Relaxed structures: ZnGaAlS4

In ZnGaAlS4, one Zn atom in 5 was replaced by Cu or Cd. All runs used one cell of 35 atoms, in which the atoms and the lattice relaxed.

ZnGaAlS4 (I-4), relaxed in HSE06:
{"group": "I-4", "cell": {"a": 5.338, "c": 10.407}, "sites": [["Al", "2b", 0, 0, 0.5], ["Ga", "2d", 0, 0.5, 0.75], ["S", "8g", 0.2409, 0.244, 0.3719], ["Zn", "2a", 0, 0, 0]]}

ZnGaAlS4 (I-4), relaxed in r2SCAN+D4:
{"group": "I-4", "cell": {"a": 5.278, "c": 10.344}, "sites": [["Al", "2b", 0, 0, 0.5], ["Ga", "2d", 0, 0.5, 0.75], ["S", "8g", 0.2389, 0.2488, 0.3708], ["Zn", "2a", 0, 0, 0]]}

ZnGaAlS4 (I-4), relaxed in HISS:
{"group": "I-4", "cell": {"a": 5.307, "c": 10.342}, "sites": [["Al", "2b", 0, 0, 0.5], ["Ga", "2d", 0, 0.5, 0.75], ["S", "8g", 0.242, 0.2436, 0.3719], ["Zn", "2a", 0, 0, 0]]}

Cu substituting for Zn in ZnGaAlS4 (I-4), 1 in 5, spin-polarized, relaxed in HSE06:
{"group": "I-4", "cell": {"a": 11.99, "c": 10.307}, "sites": [["Al", "2b", 0, 0, 0.5], ["Al", "8g", 0.1014, 0.6971, 0.997], ["Cu", "2a", 0, 0, 0], ["Ga", "2c", 0, 0.5, 0.25], ["Ga", "8g", 0.0994, 0.1986, 0.7536], ["S", "8g", 0.0455, 0.3507, 0.8709], ["S", "8g", 0.0493, 0.8558, 0.63], ["S", "8g", 0.0524, 0.8454, 0.1189], ["S", "8g", 0.0538, 0.3499, 0.3714], ["S", "8g", 0.2469, 0.7477, 0.8701], ["Zn", "8g", 0.1002, 0.701, 0.5009]]}

Cu substituting for Zn in ZnGaAlS4 (I-4), 1 in 5, spin-polarized, relaxed in PBEsol:
{"group": "I-4", "cell": {"a": 11.777, "c": 10.254}, "sites": [["Al", "2b", 0, 0, 0.5], ["Al", "8g", 0.101, 0.6979, 0.9991], ["Cu", "2a", 0, 0, 0], ["Ga", "2c", 0, 0.5, 0.25], ["Ga", "8g", 0.0997, 0.1987, 0.7532], ["S", "8g", 0.0455, 0.3552, 0.8693], ["S", "8g", 0.0472, 0.847, 0.1227], ["S", "8g", 0.0534, 0.3447, 0.3682], ["S", "8g", 0.054, 0.8555, 0.632], ["S", "8g", 0.246, 0.7529, 0.8684], ["Zn", "8g", 0.1005, 0.701, 0.5007]]}

Cu substituting for Zn in ZnGaAlS4 (I-4), 1 in 5, spin-polarized, relaxed in r2SCAN:
{"group": "I-4", "cell": {"a": 11.915, "c": 10.29}, "sites": [["Al", "2b", 0, 0, 0.5], ["Al", "8g", 0.1013, 0.6973, 0.998], ["Cu", "2a", 0, 0, 0], ["Ga", "2c", 0, 0.5, 0.25], ["Ga", "8g", 0.0995, 0.1987, 0.7535], ["S", "8g", 0.0458, 0.3519, 0.8709], ["S", "8g", 0.0506, 0.8554, 0.6303], ["S", "8g", 0.0509, 0.8463, 0.12], ["S", "8g", 0.0531, 0.3484, 0.3707], ["S", "8g", 0.2468, 0.7491, 0.87], ["Zn", "8g", 0.1004, 0.7011, 0.5009]]}

Cu substituting for Zn in ZnGaAlS4 (I-4), 1 in 5, spin-polarized, relaxed in r2SCAN+D4:
{"group": "I-4", "cell": {"a": 11.847, "c": 10.241}, "sites": [["Al", "2b", 0, 0, 0.5], ["Al", "8g", 0.1013, 0.6972, 0.9983], ["Cu", "2a", 0, 0, 0], ["Ga", "2c", 0, 0.5, 0.25], ["Ga", "8g", 0.0994, 0.1986, 0.7536], ["S", "8g", 0.0456, 0.353, 0.8703], ["S", "8g", 0.0496, 0.8459, 0.1209], ["S", "8g", 0.0517, 0.8557, 0.631], ["S", "8g", 0.0532, 0.3471, 0.3697], ["S", "8g", 0.2465, 0.7501, 0.8693], ["Zn", "8g", 0.1005, 0.7012, 0.5009]]}

Cu substituting for Zn in ZnGaAlS4 (I-4), 1 in 5, spin-polarized, relaxed in HISS:
{"group": "I-4", "cell": {"a": 11.928, "c": 10.236}, "sites": [["Al", "2b", 0, 0, 0.5], ["Al", "8g", 0.1015, 0.6969, 0.9973], ["Cu", "2a", 0, 0, 0], ["Ga", "2c", 0, 0.5, 0.25], ["Ga", "8g", 0.0993, 0.1986, 0.7536], ["S", "8g", 0.0459, 0.3502, 0.8711], ["S", "8g", 0.049, 0.8555, 0.6299], ["S", "8g", 0.0529, 0.8454, 0.1192], ["S", "8g", 0.0532, 0.3502, 0.3714], ["S", "8g", 0.2472, 0.2528, 0.6299], ["Zn", "8g", 0.1003, 0.7011, 0.5009]]}

Cd substituting for Zn in ZnGaAlS4 (I-4), 1 in 5, relaxed in HSE06:
{"group": "I-4", "cell": {"a": 12.039, "c": 10.402}, "sites": [["Al", "2b", 0, 0, 0.5], ["Al", "8g", 0.0995, 0.6969, 0.0023], ["Cd", "2a", 0, 0, 0], ["Ga", "2c", 0, 0.5, 0.25], ["Ga", "8g", 0.1023, 0.2016, 0.7479], ["S", "8g", 0.0461, 0.3475, 0.8727], ["S", "8g", 0.0469, 0.8545, 0.6277], ["S", "8g", 0.0511, 0.3513, 0.3731], ["S", "8g", 0.0523, 0.8355, 0.1378], ["S", "8g", 0.2425, 0.7491, 0.875], ["Zn", "8g", 0.1021, 0.7008, 0.501]]}

Cd substituting for Zn in ZnGaAlS4 (I-4), 1 in 5, relaxed in PBEsol:
{"group": "I-4", "cell": {"a": 11.849, "c": 10.346}, "sites": [["Al", "2b", 0, 0, 0.5], ["Al", "8g", 0.0993, 0.697, 0.0022], ["Cd", "2a", 0, 0, 0], ["Ga", "2c", 0, 0.5, 0.25], ["Ga", "8g", 0.1025, 0.2016, 0.7477], ["S", "8g", 0.0463, 0.352, 0.8702], ["S", "8g", 0.0477, 0.8352, 0.1408], ["S", "8g", 0.0509, 0.347, 0.3711], ["S", "8g", 0.0512, 0.8542, 0.63], ["S", "8g", 0.2425, 0.7539, 0.8729], ["Zn", "8g", 0.1021, 0.7007, 0.5011]]}

Cd substituting for Zn in ZnGaAlS4 (I-4), 1 in 5, relaxed in r2SCAN:
{"group": "I-4", "cell": {"a": 11.978, "c": 10.385}, "sites": [["Al", "2b", 0, 0, 0.5], ["Al", "8g", 0.0994, 0.6968, 0.0023], ["Cd", "2a", 0, 0, 0], ["Ga", "2c", 0, 0.5, 0.25], ["Ga", "8g", 0.1025, 0.2016, 0.7477], ["S", "8g", 0.0465, 0.3486, 0.8722], ["S", "8g", 0.0479, 0.8541, 0.6281], ["S", "8g", 0.0505, 0.3503, 0.373], ["S", "8g", 0.0512, 0.8352, 0.1389], ["S", "8g", 0.2427, 0.7504, 0.8748], ["Zn", "8g", 0.1022, 0.7008, 0.5012]]}

Cd substituting for Zn in ZnGaAlS4 (I-4), 1 in 5, relaxed in r2SCAN+D4:
{"group": "I-4", "cell": {"a": 11.904, "c": 10.343}, "sites": [["Al", "2b", 0, 0, 0.5], ["Al", "8g", 0.0994, 0.6968, 0.0022], ["Cd", "2a", 0, 0, 0], ["Ga", "2c", 0, 0.5, 0.25], ["Ga", "8g", 0.1025, 0.2017, 0.7477], ["S", "8g", 0.0462, 0.3498, 0.8714], ["S", "8g", 0.0491, 0.8543, 0.6288], ["S", "8g", 0.05, 0.8349, 0.1397], ["S", "8g", 0.0508, 0.3491, 0.3723], ["S", "8g", 0.2424, 0.7517, 0.874], ["Zn", "8g", 0.1022, 0.7008, 0.5011]]}

Cd substituting for Zn in ZnGaAlS4 (I-4), 1 in 5, relaxed in HISS:
{"group": "I-4", "cell": {"a": 11.97, "c": 10.339}, "sites": [["Al", "2b", 0, 0, 0.5], ["Al", "8g", 0.0995, 0.6968, 0.0024], ["Cd", "2a", 0, 0, 0], ["Ga", "2c", 0, 0.5, 0.25], ["Ga", "8g", 0.1023, 0.2016, 0.7479], ["S", "8g", 0.0464, 0.8541, 0.6276], ["S", "8g", 0.0465, 0.3471, 0.8728], ["S", "8g", 0.0506, 0.3517, 0.3732], ["S", "8g", 0.0527, 0.8358, 0.1379], ["S", "8g", 0.2428, 0.7487, 0.8751], ["Zn", "8g", 0.1021, 0.7008, 0.501]]}
